Relaxed structures: ZnTiCO

Biaxial strain was applied to ZnTiCO in the (10-10) plane. Positive strain is tensile. Indices refer to the conventional cell of the ordered crystal (R3m). The atoms and the rest of the lattice relaxed, so that the only stress is the imposed one.

ZnTiCO (R3m), +0.5% biaxial strain in the (10-10) plane, relaxed in PBE:
{"group": "Cm", "cell": {"a": 5.891, "b": 3.435, "c": 5.457, "beta": 110.73}, "sites": [["C", "2a", 0.4972, 0.5, 0.9937], ["O", "2a", 0.015, 0.5, 0.5461], ["Ti", "2a", 0.3783, 0.5, 0.6341], ["Zn", "2a", 0.3595, 0, 0.0761]]}

ZnTiCO (R3m), +1% biaxial strain in the (10-10) plane, relaxed in PBE:
{"group": "Cm", "cell": {"a": 5.865, "b": 3.452, "c": 5.468, "beta": 110.27}, "sites": [["C", "2a", 0.0038, 0, 0.0069], ["O", "2a", 0.485, 0, 0.4529], ["Ti", "2a", 0.121, 0, 0.3652], ["Zn", "2a", 0.1402, 0.5, 0.925]]}

ZnTiCO (R3m), +1.5% biaxial strain in the (10-10) plane, relaxed in PBE:
{"group": "Cm", "cell": {"a": 5.842, "b": 3.47, "c": 5.479, "beta": 109.82}, "sites": [["C", "2a", 0.0048, 0, 0.0077], ["O", "2a", 0.4848, 0, 0.4518], ["Ti", "2a", 0.1203, 0, 0.3644], ["Zn", "2a", 0.1402, 0.5, 0.9261]]}

ZnTiCO (R3m), +1.5% biaxial strain in the (10-10) plane, other dimensions held, relaxed in PBE:
{"group": "Cm", "cell": {"a": 5.921, "b": 3.47, "c": 5.52, "beta": 110.95}, "sites": [["C", "2a", 0.0032, 0, 0.0079], ["O", "2a", 0.485, 0, 0.4505], ["Ti", "2a", 0.1215, 0, 0.3643], ["Zn", "2a", 0.1403, 0.5, 0.9273]]}
